Relaxed structures: InBiSe2

Films of InBiSe2 with (10-10) faces were cut to different thicknesses. Each has the bulk's composition, and bare surfaces. Indices refer to the conventional cell of the ordered crystal (R-3m). On the cubic axes of the simpler crystal in which In and Bi aren't told apart, (10-10) is of the type {211}. The in-plane lattice was held at the bulk's, and all atoms relaxed.

The (10-10) surface of InBiSe2 (R-3m), 3.7 Å film, relaxed in PBEsol:
12
Lattice="4.2274 0 0 0 21.1594 0 0 0 15.4411" pbc="T T F"
Se 2.114 13.151 5.932
Bi 2.114 7.712 6.472
Se 0 9.144 7.649
In 2.114 16.903 7.584
Se 2.114 1.76 7.711
In 0 3.527 7.721
Se 2.114 5.293 7.731
Bi 0 14.106 7.721
Se 0 19.069 7.792
In 2.114 11.309 7.857
Bi 2.114 20.5 8.969
Se 2.114 15.062 9.51

The (10-10) surface of InBiSe2 (R-3m), 6.1 Å film, relaxed in PBEsol:
20
Lattice="4.2274 0 0 0 21.1594 0 0 0 17.8822" pbc="T T F"
In 2.114 18.525 5.8
Se 2.114 11.746 6.102
Bi 0 13.486 6.536
Se 2.114 2.09 6.902
Se 2.114 15.85 6.886
Se 0 19.565 7.581
In 0 3.308 8.094
Bi 2.114 5.775 8.424
Se 0 7.887 8.607
Bi 2.114 0 8.941
In 2.114 10.58 8.941
Se 0 13.272 9.275
Bi 2.114 15.384 9.458
In 0 17.852 9.788
Se 0 1.595 10.302
Se 2.114 5.309 10.996
Se 2.114 19.069 10.98
Bi 0 7.673 11.346
Se 2.114 9.413 11.78
In 2.114 2.635 12.083

The (10-10) surface of InBiSe2 (R-3m), 6.1 Å film, relaxed in r2SCAN:
20
Lattice="4.2794 0 0 0 21.703 0 0 0 17.8822" pbc="T T F"
In 2.14 19.093 5.762
Se 2.14 12.251 6.128
Bi 0 13.988 6.523
Se 2.14 2.071 6.862
Se 2.14 16.407 6.899
Se 0 20.083 7.612
In 0 3.298 8.03
Bi 2.14 5.773 8.418
Se 0 7.875 8.629
Bi 2.14 0 8.941
In 2.14 10.851 8.941
Se 0 13.828 9.253
Bi 2.14 15.93 9.464
In 0 18.405 9.853
Se 0 1.62 10.27
Se 2.14 5.296 10.983
Se 2.14 19.632 11.02
Bi 0 7.715 11.359
Se 2.14 9.452 11.754
In 2.14 2.61 12.12

The (10-10) surface of InBiSe2 (R-3m), 8.5 Å film, relaxed in PBEsol:
28
Lattice="4.2274 0 0 0 21.1594 0 0 0 20.3233" pbc="T T F"
Se 2.114 12.729 6.422
In 2.114 17.931 6.617
Bi 2.114 6.177 6.863
Se 2.114 1.904 6.98
In 0 3.612 7.313
Se 0 8.046 7.426
Bi 0 14.028 7.682
Se 0 19.529 7.923
In 2.114 10.543 8.3
Se 2.114 16.126 8.941
Bi 2.114 0.071 9.083
Se 2.114 5.119 9.4
Se 0 12.336 9.878
Bi 0 7.053 10.162
In 0 17.633 10.162
Se 0 1.771 10.445
Se 2.114 8.987 10.923
Bi 2.114 14.035 11.24
Se 2.114 19.139 11.383
In 2.114 3.563 12.023
Se 0 15.736 12.401
Bi 0 0.078 12.642
Se 0 6.06 12.897
In 0 10.494 13.01
Se 2.114 12.203 13.343
Bi 2.114 7.929 13.46
In 2.114 17.335 13.706
Se 2.114 1.377 13.901

The (10-10) surface of InBiSe2 (R-3m), 8.5 Å film, relaxed in r2SCAN:
28
Lattice="4.2794 0 0 0 21.703 0 0 0 20.3233" pbc="T T F"
Se 2.14 13.024 6.211
In 2.14 18.472 6.699
Bi 2.14 6.14 6.919
Se 2.14 1.903 7.032
In 0 3.545 7.147
Se 0 7.987 7.335
Bi 0 14.45 7.44
Se 0 20.234 7.758
In 2.14 11.056 8.191
Se 2.14 16.281 8.751
Bi 2.14 21.644 9.201
Se 2.14 5.257 9.497
Se 0 12.853 9.688
Bi 0 7.234 10.162
In 0 18.086 10.162
Se 0 1.615 10.635
Se 2.14 9.211 10.827
Bi 2.14 14.527 11.122
Se 2.14 19.891 11.572
In 2.14 3.412 12.132
Se 0 15.938 12.565
Bi 0 0.019 12.883
Se 0 6.482 12.989
In 0 10.923 13.177
Se 2.14 12.565 13.292
Bi 2.14 8.328 13.404
In 2.14 17.7 13.625
Se 2.14 1.445 14.113

The (10-10) surface of InBiSe2 (R-3m), 11.0 Å film, relaxed in PBEsol:
36
Lattice="4.2274 0 0 0 21.1594 0 0 0 22.7644" pbc="T T F"
Se 2.114 12.584 6.572
Bi 2.114 6.526 6.722
Se 2.114 2.061 6.782
In 2.114 17.718 6.767
In 0 3.795 6.923
Se 0 8.299 7.491
Bi 0 14.045 7.698
Se 0 19.432 7.829
In 2.114 10.526 8.54
Bi 2.114 0.135 8.874
Se 2.114 5.223 9.089
Se 2.114 15.877 9.086
Se 0 12.444 10.04
Se 0 1.705 10.191
In 0 17.675 10.24
Bi 0 7.06 10.263
Se 2.114 8.716 11.322
In 2.114 3.527 11.382
Bi 2.114 14.106 11.382
Se 2.114 19.497 11.442
In 0 10.538 12.525
Bi 0 21.152 12.502
Se 0 5.348 12.574
Se 0 15.769 12.724
Se 2.114 1.83 13.676
Se 2.114 12.336 13.679
Bi 2.114 6.918 13.891
In 2.114 17.687 14.224
Se 0 8.78 14.935
Bi 0 14.167 15.067
Se 0 19.914 15.274
In 0 3.258 15.842
Bi 2.114 0.527 16.042
Se 2.114 4.992 15.982
In 2.114 10.494 15.997
Se 2.114 15.628 16.193
